Relaxed structures: TlCdFBr2

In TlCdFBr2, every Br atom was replaced by Cl or I. Each began in the structure of TlCdFBr2, and the atoms and the lattice relaxed within its symmetry.

TlCdFBr2 (P21/m), relaxed in rVV10 (our DFT code):
{"group": "P2_1/m", "cell": {"a": 7.927, "b": 4.138, "c": 8.637, "beta": 106.05}, "sites": [["Br", "2e", 0.2777, 0.75, 0.5173], ["Br", "2e", 0.4131, 0.75, 0.1261], ["Cd", "2e", 0.347, 0.25, 0.3124], ["F", "2e", 0.0744, 0.25, 0.149], ["Tl", "2e", 0.1244, 0.25, 0.8425]]}

TlCdFBr2 (P21/m), relaxed in vdW-DF3-opt1 (Quantum ESPRESSO):
{"group": "P2_1/m", "cell": {"a": 7.901, "b": 4.048, "c": 8.656, "beta": 107.54}, "sites": [["Br", "2e", 0.2805, 0.75, 0.5096], ["Br", "2e", 0.4157, 0.75, 0.1273], ["Cd", "2e", 0.3511, 0.25, 0.3114], ["F", "2e", 0.0776, 0.25, 0.1444], ["Tl", "2e", 0.1228, 0.25, 0.8479]]}

TlCdFBr2 (P21/m), relaxed in LDA (CP2K):
{"group": "P2_1/m", "cell": {"a": 7.788, "b": 4.013, "c": 8.556, "beta": 107.3}, "sites": [["Br", "2e", 0.2799, 0.75, 0.5096], ["Br", "2e", 0.4169, 0.75, 0.1249], ["Cd", "2e", 0.3522, 0.25, 0.3109], ["F", "2e", 0.0765, 0.25, 0.1414], ["Tl", "2e", 0.1223, 0.25, 0.8488]]}

TlCdFCl2 (P21/m), relaxed in LDA (CP2K):
{"group": "P2_1/m", "cell": {"a": 7.611, "b": 3.877, "c": 8.064, "beta": 105.17}, "sites": [["Cd", "2e", 0.3568, 0.25, 0.3093], ["Cl", "2e", 0.2948, 0.75, 0.5147], ["Cl", "2e", 0.4133, 0.75, 0.1216], ["F", "2e", 0.0772, 0.25, 0.1469], ["Tl", "2e", 0.1343, 0.25, 0.8381]]}

TlCdFI2 (P21/m), relaxed in vdW-DF3-opt1 (Quantum ESPRESSO):
{"group": "P2_1/m", "cell": {"a": 8.078, "b": 4.278, "c": 9.379, "beta": 109.1}, "sites": [["Cd", "2e", 0.3407, 0.25, 0.3122], ["F", "2e", 0.074, 0.25, 0.1394], ["I", "2e", 0.2597, 0.75, 0.5025], ["I", "2e", 0.4211, 0.75, 0.1335], ["Tl", "2e", 0.1118, 0.25, 0.8649]]}

TlCdFI2 (P21/m), relaxed in r2SCAN+rVV10 (our DFT code) (doubtful: it relaxed to a cell whose proportions differ from the given one's by over 8%):
{"group": "P2_1/m", "cell": {"a": 8.163, "b": 4.265, "c": 9.963, "beta": 112.45}, "sites": [["Cd", "2e", 0.3515, 0.25, 0.3085], ["F", "2e", 0.082, 0.25, 0.1343], ["I", "2e", 0.2588, 0.75, 0.4808], ["I", "2e", 0.4364, 0.75, 0.1431], ["Tl", "2e", 0.1102, 0.25, 0.8786]]}

TlCdFI2 (P21/m), held on the lattice of TlCdFBr2, relaxed in rVV10 (our DFT code):
{"group": "P2_1/m", "cell": {"a": 7.933, "b": 4.136, "c": 8.635, "beta": 106.02}, "sites": [["Cd", "2e", 0.3187, 0.25, 0.3262], ["F", "2e", 0.0605, 0.25, 0.1399], ["I", "2e", 0.2376, 0.75, 0.5353], ["I", "2e", 0.4109, 0.75, 0.1314], ["Tl", "2e", 0.1246, 0.25, 0.8462]]}

TlCdFI2 (P21/m), held on the lattice of TlCdFBr2, relaxed in r2SCAN+rVV10 (our DFT code):
{"group": "P2_1/m", "cell": {"a": 7.941, "b": 4.043, "c": 8.796, "beta": 108.63}, "sites": [["Cd", "2e", 0.3231, 0.25, 0.3206], ["F", "2e", 0.0631, 0.25, 0.1334], ["I", "2e", 0.2444, 0.75, 0.525], ["I", "2e", 0.4117, 0.75, 0.1306], ["Tl", "2e", 0.1216, 0.25, 0.8473]]}

TlCdFI2 (P21/m), held on the lattice of TlCdFBr2, relaxed in LDA (CP2K):
{"group": "P2_1/m", "cell": {"a": 7.787, "b": 4.013, "c": 8.545, "beta": 107.22}, "sites": [["Cd", "2e", 0.3258, 0.25, 0.3251], ["F", "2e", 0.0629, 0.25, 0.135], ["I", "2e", 0.2437, 0.75, 0.5328], ["I", "2e", 0.4095, 0.75, 0.1261], ["Tl", "2e", 0.1211, 0.25, 0.8459]]}
